Computed properties of BaTiInSi2 (Cmmm)

BaTiInSi2 was built from BaHfInGe2 (Cmmm; itself made from Ce2InGe2 by substitution) by replacing Ge by Si, then replacing Hf by Ti.

The geometry is from PBE (VASP, 450 eV cutoff) under symmetry constraints. Values from the machine-learned potential PET-OMat-S follow a separate relaxation.

Computing times, on virtual CPUs of a shared server
Method | k-points | One run
PBE (VASP) | 4×4×9 | 4.8 min on 1 CPU
PET-OMat-S | n/a | under 1 s on 1 CPU
One run is the wall time to compute the 10-atom cell from scratch, at fixed geometry with those k-points, plus any analysis of its bands, orbitals and charges, which differs between methods.

A machine-learned potential finds that this structure, once disturbed, distorts and gains at least 77 meV per atom. The density of states is a broadened average over interpolated bands, and can be 20% or more from the value at the Fermi level itself.

The crystal is orthorhombic (Cmmm). Its primitive cell in extended XYZ format, in Å:
10
Lattice="5.6474 -5.5064 0 5.6474 5.5064 0 0 0 3.7848" pbc="T T T"
Si 2.232 0 0
Si 9.063 0 0
Si 5.647 -1.163 0
Si 5.647 1.163 0
In 2.824 2.753 0
In 2.824 -2.753 0
Ba 5.647 3.808 1.892
Ba 5.647 -3.808 1.892
Ti 4.062 0 1.892
Ti 7.232 0 1.892

At 0 K, PET-OMat-S finds it unstable, with imaginary vibration at the zone centre (down to 32i cm⁻¹).

Property | PBE | PET-OMat-S
Formation energy (eV/atom) | −0.178 | −0.165
Volume per atom (Å³) | 23.54 | 23.61
Density of states at E_F (states/eV per atom) | 0.51 | n/a

It has no band gap in PBE.